Relaxed structures: GeTiO3

In a sheet of GeTiO3, every Ge atom was replaced by Mg or Pb. Each began in the structure of GeTiO3, and the atoms and the in-plane lattice relaxed within its symmetry.

A sheet of GeTiO3, relaxed in PBEsol+U (VASP) (doubtful):
10
Lattice="5.0355 0 0 -2.5177 4.3609 0 0 0 17.129" pbc="T T F"
Ge 2.518 1.454 6.525
O -0.796 1.454 7.495
O 1.657 2.944 7.495
O -0.861 4.324 7.495
Ti 0 0 8.564
Ti 0 2.907 8.565
O 0.796 1.454 9.634
O -1.657 2.945 9.634
O 0.861 4.324 9.634
Ge 2.518 1.454 10.604

A sheet of GeTiO3, relaxed in r2SCAN+rVV10 (our DFT code):
10
Lattice="4.964 0 0 -2.482 4.2989 0 0 0 17.129" pbc="T T F"
Ge 2.482 1.433 6.523
O -0.797 1.438 7.502
O 1.636 2.89 7.502
O -0.838 4.271 7.502
Ti 0 0 8.463
Ti 0 2.866 8.667
O 0.797 1.428 9.627
O -1.644 2.894 9.627
O 0.846 4.275 9.627
Ge 2.482 1.433 10.606

A sheet of GeTiO3, relaxed in LDA (CP2K):
10
Lattice="4.928 0 0 -2.464 4.2678 0 0 0 17.129" pbc="T T F"
Ge 2.464 1.423 6.547
O -0.783 1.429 7.51
O 1.618 2.875 7.51
O -0.835 4.231 7.51
Ti 0 0 8.487
Ti 0 2.845 8.642
O 0.783 1.416 9.619
O -1.629 2.882 9.619
O 0.846 4.238 9.619
Ge 2.464 1.423 10.582

A sheet of MgTiO3, relaxed in r2SCAN+rVV10 (our DFT code):
10
Lattice="5.139 0 0 -2.5695 4.4505 0 0 0 17.127" pbc="T T F"
Mg 2.57 1.484 7.047
O -0.714 1.483 7.494
O 1.642 3.091 7.494
O -0.928 4.327 7.494
Ti 0 0 8.459
Ti 0 2.967 8.668
O 0.714 1.484 9.633
O -1.641 3.091 9.633
O 0.928 4.327 9.633
Mg 2.57 1.484 10.08

A sheet of PbTiO3, relaxed in PBEsol+U (VASP) (doubtful):
10
Lattice="5.2024 0 0 -2.6012 4.5054 0 0 0 17.4527" pbc="T T F"
Pb 2.601 1.502 6.498
O -0.683 1.502 7.644
O 1.642 3.163 7.644
O -0.959 4.346 7.644
Ti 0 0 8.726
Ti 0 3.004 8.726
O 0.683 1.502 9.809
O -1.642 3.163 9.809
O 0.959 4.346 9.809
Pb 2.601 1.502 10.955

A sheet of PbTiO3, relaxed in r2SCAN+rVV10 (our DFT code) (doubtful):
10
Lattice="5.1344 0 0 -2.5672 4.4465 0 0 0 17.4527" pbc="T T F"
Pb 2.567 1.482 6.481
O -0.679 1.482 7.653
O 1.623 3.117 7.653
O -0.944 4.294 7.653
Ti 0 0 8.726
Ti 0 2.964 8.727
O 0.679 1.482 9.8
O -1.623 3.117 9.8
O 0.944 4.294 9.8
Pb 2.567 1.482 10.972

A sheet of PbTiO3, relaxed in LDA (CP2K) (doubtful):
10
Lattice="5.0859 0 0 -2.543 4.4045 0 0 0 17.4527" pbc="T T F"
Pb 2.543 1.468 6.53
O -0.677 1.468 7.664
O 1.61 3.085 7.664
O -0.933 4.257 7.664
Ti 0 0 8.732
Ti 0 2.936 8.721
O 0.677 1.469 9.788
O -1.609 3.084 9.788
O 0.933 4.256 9.788
Pb 2.543 1.468 10.923
